Relaxed structures: Rb2ZrClBr5

In Rb2ZrClBr5, one Cl atom in 4 was replaced by S or Se. All runs used one cell of 36 atoms, in which the atoms and the lattice relaxed.

S substituting for Cl in Rb2ZrClBr5 (I4mm), 1 in 4, spin-polarized, relaxed in r2SCAN:
{"group": "I4mm", "cell": {"a": 10.763, "c": 21.118}, "sites": [["Br", "2a", 0, 0, 0.2484], ["Br", "2a", 0, 0, 0.7502], ["Br", "4b", 0, 0.5, 0.4993], ["Br", "8d", 0, 0.245, 0.6266], ["Br", "8d", 0, 0.2459, 0.1229], ["Br", "8d", 0, 0.2549, 0.3758], ["Br", "8d", 0, 0.255, 0.8762], ["Cl", "2a", 0, 0, 0.5092], ["Cl", "4b", 0, 0.5, 0.2582], ["Rb", "8c", 0.2474, 0.2474, 0.5002], ["Rb", "8c", 0.2478, 0.2478, 0.2502], ["S", "2a", 0, 0, 0.0051], ["Zr", "2a", 0, 0, 0.121], ["Zr", "2a", 0, 0, 0.6259], ["Zr", "4b", 0, 0.5, 0.3747]]}

S substituting for Cl in Rb2ZrClBr5 (I4mm), 1 in 4, spin-polarized, relaxed in PBEsol:
{"group": "I4mm", "cell": {"a": 10.602, "c": 20.791}, "sites": [["Br", "2a", 0, 0, 0.2472], ["Br", "2a", 0, 0, 0.7519], ["Br", "4b", 0, 0.5, 0.0009], ["Br", "8d", 0, 0.247, 0.6273], ["Br", "8d", 0, 0.2479, 0.1218], ["Br", "8d", 0, 0.253, 0.3761], ["Br", "8d", 0, 0.253, 0.8773], ["Cl", "2a", 0, 0, 0.5088], ["Cl", "4b", 0, 0.5, 0.2577], ["Rb", "8c", 0.2462, 0.2462, 0.25], ["Rb", "8c", 0.2478, 0.2478, 0.5004], ["S", "2a", 0, 0, 0.0012], ["Zr", "2a", 0, 0, 0.1171], ["Zr", "2a", 0, 0, 0.6265], ["Zr", "4b", 0, 0.5, 0.3752]]}

Se substituting for Cl in Rb2ZrClBr5 (I4mm), 1 in 4, spin-polarized, relaxed in r2SCAN:
{"group": "I4mm", "cell": {"a": 10.777, "c": 21.162}, "sites": [["Br", "2a", 0, 0, 0.2495], ["Br", "2a", 0, 0, 0.7497], ["Br", "4b", 0, 0.5, 0.4988], ["Br", "8d", 0, 0.2447, 0.6264], ["Br", "8d", 0, 0.2455, 0.1243], ["Br", "8d", 0, 0.2552, 0.3758], ["Br", "8d", 0, 0.2556, 0.8753], ["Cl", "2a", 0, 0, 0.5092], ["Cl", "4b", 0, 0.5, 0.2582], ["Rb", "8c", 0.2456, 0.2456, 0.5006], ["Rb", "8c", 0.248, 0.248, 0.2503], ["Se", "2a", 0, 0, 0.0003], ["Zr", "2a", 0, 0, 0.1232], ["Zr", "2a", 0, 0, 0.6258], ["Zr", "4b", 0, 0.5, 0.3744]]}

Se substituting for Cl in Rb2ZrClBr5 (I4mm), 1 in 4, spin-polarized, relaxed in PBEsol:
{"group": "I4mm", "cell": {"a": 10.629, "c": 20.8}, "sites": [["Br", "2a", 0, 0, 0.2485], ["Br", "2a", 0, 0, 0.7517], ["Br", "4b", 0, 0.5, 0.0006], ["Br", "8d", 0, 0.2465, 0.627], ["Br", "8d", 0, 0.2472, 0.1228], ["Br", "8d", 0, 0.2534, 0.376], ["Br", "8d", 0, 0.2537, 0.8766], ["Cl", "2a", 0, 0, 0.5087], ["Cl", "4b", 0, 0.5, 0.2577], ["Rb", "8c", 0.2458, 0.2458, 0.5007], ["Rb", "8c", 0.2467, 0.2467, 0.2501], ["Se", "2a", 0, 0, 0.9963], ["Zr", "2a", 0, 0, 0.12], ["Zr", "2a", 0, 0, 0.6265], ["Zr", "4b", 0, 0.5, 0.3751]]}
